In3BP2As2 (Pmm2)

This crystal was derived from In3GaP2As2 (Pmm2; itself made from InAs by substitution) by replacing Ga by B.

How was it computed?
Structure relaxed by r2SCAN in the program VASP. Also run on that structure: the hybrid HSE06 (PySCF). Relaxed separately: PBEsol (VASP).

Computing times, on virtual CPUs of a shared Intel Xeon server
Method | k-points | One run
r2SCAN (VASP) | 7×3×5 | not given
PBEsol (VASP) | 7×3×5 | not given
LAK (VASP) | 7×3×5 | not given
HSE06 (PySCF) | 4×2×3 | 3.9 h on 1 CPU
One run is the wall time to compute the 8-atom cell from scratch, at fixed geometry with those k-points, plus any analysis of its bands, orbitals and charges, which differs between methods.

The formation energy's elemental references include orthorhombic P. The hardness isn't simulated, but is estimated as 0.151 times the shear modulus, by Teter's empirical rule. In tests on known covalent crystals, that was typically within 20% of the measured hardness, and at times 50% off. It leaves out the hardening of real samples by alloying, dopants and other defects.

What does the calculation predict?
Band gap (eV): r2SCAN gives 0.30, HSE06 gives 0.60, PBEsol gives 0.00
Formation energy (eV/atom): r2SCAN gives −0.138, PBEsol gives −0.002
Volume per atom (Å³): r2SCAN gives 22.88, PBEsol gives 22.54
Bulk modulus (GPa): PBEsol gives 70
Vickers hardness estimate (GPa): PBEsol gives 4.1
Harmonic-mean hole mass (m_e): r2SCAN gives 0.08

In r2SCAN the valence edge is mainly As p and P p.

What is known of its stability?
At 0 K, r2SCAN finds no imaginary vibration at the zone centre.

Where are the atoms?
data_In3BP2As2
_symmetry_space_group_name_H-M 'Pmm2'
_symmetry_Int_Tables_number 25
_cell_length_a 3.948
_cell_length_b 8.063
_cell_length_c 5.749
_cell_angle_alpha 90
_cell_angle_beta 90
_cell_angle_gamma 90
loop_
_atom_site_label
_atom_site_fract_x
_atom_site_fract_y
_atom_site_fract_z
P1 0 0 0.9668
P2 0 0.5 0.0752
B1 0.5 0.5 0.2606
As1 0.5 0.287 0.4679
In1 0.5 0 0.238
In2 0 0.2762 0.7618